Be15Dy6Mn8 (R3m)

The starting structure is that of Be15Hf6Ni8 (Fm-3m), with Hf replaced by Dy, and Ni replaced by Mn.

VASP relaxed the atoms and the lattice in PBE, with PBE PAW potentials (Be, Mn_pv, Dy_3), a 520 eV cutoff, Gaussian smearing of 0.1 eV and 4×4×4 k-points along the computed cell's own vectors. The spins are collinear and spin–orbit coupling is left out, so no moment has an orbital part. An atom's moment is the part within a sphere round it, so the atoms' moments needn't add up to the cell's. In a test, such moments on V to Ni lay typically 0.2 to 0.4 μB from measured ordered moments. In a test, a search of spin orders like the one below ended with antiparallel spins for three in four known antiferromagnets, and with parallel ones for seven in eight ferromagnets.

Computing times, on virtual CPUs of a shared server
Method | k-points | Work | Runs | Total CPU time
PBE (VASP) | 4×4×4 | 1 cell of 29 atoms, relaxed | 12 | 8.6 h
A total includes any relaxation, mostly from another method's geometry, and further runs for band edges, spin states, other properties or references, whose cells and meshes can differ.

The 4f electrons of Dy are frozen in the core, as in Dy³⁺, so no computed moment includes theirs. By Hund's rules the free ion has 10 μB, from spin and orbit together, and a crystal's field can lower that. The PBE formation energy is against the pure elements, each relaxed by the same method, and has no fitted corrections. In a test on known compounds, such values lay typically 0.05 eV per atom from measured enthalpies, and over 0.18 in one case of ten. It doesn't show whether the crystal is stable against other compounds.

The crystal is trigonal, R3m (No. 160, hexagonal axes), with a = 8.196 Å, c = 20.005 Å. These and the sites are of the conventional cell, and the computed one has 29 atoms.

Element | Site | Position | Spin moment in PBE, without the 4f electrons of Dy (μB)
Be | 9b | 0.5772, 0.1544, 0.1044 | −0.04
Be | 9b | 0.0891, 0.1783, 0.2269 | 0.00
Be | 3a | 0, 0, 0.6828 | −0.03
Be | 3a | 0, 0, 0.3171 | −0.06
Be | 9b | 0.3312, 0.1656, 0.1681 | −0.06
Be | 9b | 0.0002, 0.5001, 0.0006 | −0.09
Be | 3a | 0, 0, 0.9972 | −0.07
Mn | 9b | 0.3231, 0.1616, 0.0415 | 2.55
Mn | 9b | 0.3367, 0.1683, 0.2931 | 2.43
Mn | 3a | 0, 0, 0.8758 | 2.67
Mn | 3a | 0, 0, 0.1210 | −2.69
Dy | 9b | 0.0584, 0.5292, 0.2359 | −0.04
Dy | 9b | 0.1969, 0.3939, 0.0982 | 0.04

Net spin moment of the 29-atom cell, without the 4f electrons of Dy: PBE gives 14.42 μB
Formation energy: PBE gives 0.001 eV/atom
Volume: PBE gives 13.38 Å³ per atom

In PBE the state given has antiparallel spins that don't cancel, and no gap or one of under 0.1 eV. Its spins started with sizes of 4 μB on Mn. The crystal was first relaxed from a start with parallel spins, and two other patterns of signs were then tried at that geometry. The lower lay 5 meV per atom of Mn below the first state, so it was relaxed in its turn and is the one given. The first had parallel spins, with a net moment of 18.28 μB for this cell. So small a difference leaves the true order open. The relaxation kept the symmetry of the atoms and their starting spins. Any distortions of under 0.02 Å were then averaged out. The crystal started in the space group Fm-3m and ended in R3m. That change may belong to this one state at 0 K, and need not be seen in a sample.